Relaxed structures: RuRh3Al4

One point defect at a time was put into RuRh3Al4: Al vacancy (next to 6 Al, 6 Rh and 2 Ru); Rh vacancy (site 2 of 2); O interstitial. The perfect cell has 32 atoms. Its lattice was held, and the atoms relaxed.

RuRh3Al4 (Pmmm), relaxed in r2SCAN:
{"group": "Pmmm", "cell": {"a": 2.986, "b": 4.2, "c": 8.406}, "sites": [["Al", "1f", 0.5, 0.5, 0], ["Al", "1h", 0.5, 0.5, 0.5], ["Al", "2s", 0.5, 0, 0.2454], ["Rh", "1c", 0, 0, 0.5], ["Rh", "2r", 0, 0.5, 0.2538], ["Ru", "1a", 0, 0, 0]]}

RuRh3Al4 (Pmmm), relaxed in PBEsol:
{"group": "Pmmm", "cell": {"a": 2.981, "b": 4.191, "c": 8.389}, "sites": [["Al", "1f", 0.5, 0.5, 0], ["Al", "1h", 0.5, 0.5, 0.5], ["Al", "2s", 0.5, 0, 0.2455], ["Rh", "1c", 0, 0, 0.5], ["Rh", "2r", 0, 0.5, 0.2538], ["Ru", "1a", 0, 0, 0]]}

RuRh3Al4 (Pmmm), relaxed in r2SCAN+D3(BJ):
{"group": "Pmmm", "cell": {"a": 2.972, "b": 4.18, "c": 8.366}, "sites": [["Al", "1f", 0.5, 0.5, 0], ["Al", "1h", 0.5, 0.5, 0.5], ["Al", "2s", 0.5, 0, 0.2455], ["Rh", "1c", 0, 0, 0.5], ["Rh", "2r", 0, 0.5, 0.2538], ["Ru", "1a", 0, 0, 0]]}

A neutral Al vacancy (next to 6 Al, 6 Rh and 2 Ru) in RuRh3Al4 (Pmmm), 32-atom cell, relaxed in r2SCAN:
{"group": "Fmm2", "cell": {"a": 8.399, "b": 11.944, "c": 16.812}, "sites": [["Al", "4a", 0, 0, 0.0027], ["Al", "4a", 0, 0, 0.5011], ["Al", "4a", 0, 0, 0.748], ["Al", "8b", 0.25, 0.25, 0.1253], ["Al", "8b", 0.25, 0.25, 0.3739], ["Al", "8c", 0, 0.2491, 0.0027], ["Al", "8c", 0, 0.2494, 0.7483], ["Al", "8d", 0.2452, 0, 0.3728], ["Al", "8d", 0.2485, 0, 0.1266], ["Rh", "8c", 0, 0.1236, 0.8759], ["Rh", "8c", 0, 0.1266, 0.3753], ["Rh", "16e", 0.249, 0.1246, 0.2512], ["Rh", "16e", 0.25, 0.1248, 0.4982], ["Ru", "8c", 0, 0.1238, 0.1263], ["Ru", "8c", 0, 0.1244, 0.6243]]}

A neutral Al vacancy (next to 6 Al, 6 Rh and 2 Ru) in RuRh3Al4 (Pmmm), 32-atom cell, relaxed in PBEsol:
{"group": "Fmm2", "cell": {"a": 8.383, "b": 11.923, "c": 16.778}, "sites": [["Al", "4a", 0, 0, 0.0025], ["Al", "4a", 0, 0, 0.501], ["Al", "4a", 0, 0, 0.7481], ["Al", "8b", 0.25, 0.25, 0.1253], ["Al", "8b", 0.25, 0.25, 0.374], ["Al", "8c", 0, 0.2491, 0.0025], ["Al", "8c", 0, 0.2498, 0.7484], ["Al", "8d", 0.2449, 0, 0.3726], ["Al", "8d", 0.2484, 0, 0.1268], ["Rh", "8c", 0, 0.1236, 0.8759], ["Rh", "8c", 0, 0.1265, 0.3753], ["Rh", "16e", 0.2488, 0.1246, 0.2512], ["Rh", "16e", 0.25, 0.1248, 0.9982], ["Ru", "8c", 0, 0.1235, 0.1264], ["Ru", "8c", 0, 0.1245, 0.6243]]}

A neutral Al vacancy (next to 6 Al, 6 Rh and 2 Ru) in RuRh3Al4 (Pmmm), 32-atom cell, relaxed in r2SCAN+D3(BJ):
{"group": "Fmm2", "cell": {"a": 8.36, "b": 11.887, "c": 16.733}, "sites": [["Al", "4a", 0, 0, 0.0028], ["Al", "4a", 0, 0, 0.5009], ["Al", "4a", 0, 0, 0.748], ["Al", "8b", 0.25, 0.25, 0.1253], ["Al", "8b", 0.25, 0.25, 0.3739], ["Al", "8c", 0, 0.2491, 0.0026], ["Al", "8c", 0, 0.2492, 0.7484], ["Al", "8d", 0.2453, 0, 0.3728], ["Al", "8d", 0.2486, 0, 0.1265], ["Rh", "8c", 0, 0.1236, 0.8759], ["Rh", "8c", 0, 0.1264, 0.3751], ["Rh", "16e", 0.2486, 0.1244, 0.2512], ["Rh", "16e", 0.25, 0.1249, 0.9982], ["Ru", "8c", 0, 0.1236, 0.1265], ["Ru", "8c", 0, 0.1244, 0.6243]]}

A neutral Rh vacancy (site 2 of 2) in RuRh3Al4 (Pmmm), 32-atom cell, relaxed in r2SCAN:
{"group": "Fmm2", "cell": {"a": 8.399, "b": 11.944, "c": 16.812}, "sites": [["Al", "8c", 0, 0.1234, 0.753], ["Al", "8c", 0, 0.1234, 0.9969], ["Al", "8c", 0, 0.1246, 0.5004], ["Al", "8c", 0, 0.1251, 0.2497], ["Al", "16e", 0.2441, 0.1219, 0.8729], ["Al", "16e", 0.2499, 0.1261, 0.6271], ["Rh", "4a", 0, 0, 0.1205], ["Rh", "4a", 0, 0, 0.3769], ["Rh", "4a", 0, 0, 0.6257], ["Rh", "8b", 0.25, 0.25, 0.4989], ["Rh", "8c", 0, 0.2485, 0.377], ["Rh", "8c", 0, 0.25, 0.6231], ["Rh", "8d", 0.2493, 0, 0.5], ["Ru", "8b", 0.25, 0.25, 0.2514], ["Ru", "8d", 0.2485, 0, 0.2495]]}

A neutral Rh vacancy (site 2 of 2) in RuRh3Al4 (Pmmm), 32-atom cell, relaxed in PBEsol:
{"group": "Fmm2", "cell": {"a": 8.383, "b": 11.923, "c": 16.778}, "sites": [["Al", "8c", 0, 0.1232, 0.9966], ["Al", "8c", 0, 0.1233, 0.7532], ["Al", "8c", 0, 0.1247, 0.5005], ["Al", "8c", 0, 0.1251, 0.2497], ["Al", "16e", 0.2435, 0.1217, 0.873], ["Al", "16e", 0.2499, 0.1262, 0.6271], ["Rh", "4a", 0, 0, 0.1205], ["Rh", "4a", 0, 0, 0.3768], ["Rh", "4a", 0, 0, 0.6258], ["Rh", "8b", 0.25, 0.25, 0.4989], ["Rh", "8c", 0, 0.248, 0.377], ["Rh", "8c", 0, 0.25, 0.1231], ["Rh", "8d", 0.249, 0, 0.5002], ["Ru", "8b", 0.25, 0.25, 0.2515], ["Ru", "8d", 0.2482, 0, 0.2494]]}

A neutral Rh vacancy (site 2 of 2) in RuRh3Al4 (Pmmm), 32-atom cell, relaxed in r2SCAN+D3(BJ):
{"group": "Fmm2", "cell": {"a": 8.36, "b": 11.887, "c": 16.733}, "sites": [["Al", "8c", 0, 0.1232, 0.9966], ["Al", "8c", 0, 0.1232, 0.7532], ["Al", "8c", 0, 0.1246, 0.5004], ["Al", "8c", 0, 0.1251, 0.2497], ["Al", "16e", 0.2434, 0.1217, 0.873], ["Al", "16e", 0.2499, 0.1262, 0.6271], ["Rh", "4a", 0, 0, 0.1206], ["Rh", "4a", 0, 0, 0.3768], ["Rh", "4a", 0, 0, 0.6257], ["Rh", "8b", 0.25, 0.25, 0.4989], ["Rh", "8c", 0, 0.2483, 0.377], ["Rh", "8c", 0, 0.25, 0.6231], ["Rh", "8d", 0.2494, 0, 0.5], ["Ru", "8b", 0.25, 0.25, 0.2514], ["Ru", "8d", 0.2485, 0, 0.2495]]}

A neutral O interstitial in RuRh3Al4 (Pmmm), 32-atom cell, relaxed in r2SCAN:
33
Lattice="-5.972 4.1997 0 5.972 4.1997 0 0 -4.1997 -8.406" pbc="T T T"
Al -1.541 -2.068 -8.365
Al 1.448 -2.004 -8.372
Ru -0.073 0.022 -8.377
Ru 2.969 0.022 -8.377
Al -1.535 2.131 -8.365
Ru -0.064 -4.109 -8.318
Ru -3.013 0.09 -8.318
Al 1.448 1.907 -8.209
Al -1.54 0.029 -6.29
Al 1.448 -0.006 -6.289
Al 4.435 0.029 -6.29
Rh -0.061 -2.064 -6.237
Rh -3.016 2.135 -6.237
Rh -0.045 2.132 -6.245
Rh 2.94 2.132 -6.245
Al 1.448 4.243 -6.241
Rh -0.056 0.021 -4.193
Rh 2.952 0.021 -4.193
Al -4.524 2.124 -4.185
Al -1.523 2.12 -4.179
Al 4.419 2.12 -4.179
Al 1.448 2.154 -4.196
Rh -0.046 4.217 -4.182
Rh 2.942 4.217 -4.182
Al 1.448 0.192 -2.268
Rh -2.938 2.069 -2.165
Rh -0.138 6.269 -2.165
Rh -0.033 2.141 -2.097
Rh 2.928 2.141 -2.097
Al -1.549 4.237 -2.06
Al 4.445 4.237 -2.06
Al 1.448 4.226 -2.03
O -4.524 3.271 -0.912

A neutral O interstitial in RuRh3Al4 (Pmmm), 32-atom cell, relaxed in PBEsol:
33
Lattice="-5.9615 4.1913 0 5.9615 4.1913 0 0 -4.1913 -8.3888" pbc="T T T"
Al 1.445 -2.005 -8.359
Ru -0.076 0.016 -8.36
Ru 2.966 0.016 -8.36
Al -1.545 -2.064 -8.35
Ru -3.002 0.091 -8.302
Ru 5.893 0.091 -8.302
Al -1.526 2.127 -8.35
Al 1.445 1.893 -8.193
Al -1.537 0.026 -6.274
Al 1.445 -0.009 -6.276
Al 4.427 0.026 -6.274
Rh -0.06 -2.064 -6.226
Rh -3.011 2.128 -6.226
Rh -0.045 2.125 -6.232
Rh 2.936 2.125 -6.232
Al 1.445 4.229 -6.231
Rh -0.057 0.022 -4.189
Rh 2.948 0.022 -4.189
Al -4.516 2.121 -4.175
Al -1.522 2.117 -4.171
Al 4.413 2.117 -4.171
Al 1.445 2.152 -4.187
Rh -0.046 4.21 -4.172
Rh 2.936 4.21 -4.172
Al 1.445 0.191 -2.271
Rh -2.938 2.071 -2.156
Rh -0.134 6.262 -2.156
Rh -0.035 2.139 -2.094
Rh 2.925 2.139 -2.094
Al -1.549 4.229 -2.058
Al 4.439 4.229 -2.058
Al 1.445 4.222 -2.025
O -4.516 3.282 -0.891

A neutral O interstitial in RuRh3Al4 (Pmmm), 32-atom cell, relaxed in r2SCAN+D3(BJ):
33
Lattice="-5.9434 4.1801 0 5.9434 4.1801 0 0 -4.1801 -8.3663" pbc="T T T"
Ru -0.063 -4.093 -8.281
Al -1.534 -2.059 -8.325
Al 1.441 -1.998 -8.333
Ru -0.073 0.021 -8.338
Ru 2.955 0.021 -8.338
Ru -2.999 0.087 -8.281
Al -1.528 2.121 -8.325
Al 1.441 1.897 -8.167
Al -1.533 0.029 -6.26
Al 1.441 -0.006 -6.259
Al 4.414 0.029 -6.26
Rh -0.06 -2.056 -6.209
Rh -3.002 2.125 -6.209
Rh -0.046 2.122 -6.214
Rh 2.927 2.122 -6.214
Al 1.441 4.222 -6.213
Rh -0.056 0.021 -4.174
Rh 2.938 0.021 -4.174
Al -4.503 2.114 -4.165
Al -1.517 2.11 -4.159
Al 1.441 2.145 -4.175
Al 4.398 2.11 -4.159
Rh -0.046 4.199 -4.161
Rh 2.928 4.199 -4.161
Al 1.441 0.195 -2.259
Rh -2.926 2.062 -2.152
Rh -0.135 6.242 -2.152
Rh -0.034 2.132 -2.087
Rh 2.916 2.132 -2.087
Al -1.542 4.218 -2.051
Al 4.424 4.218 -2.051
Al 1.441 4.207 -2.021
O -4.503 3.25 -0.914
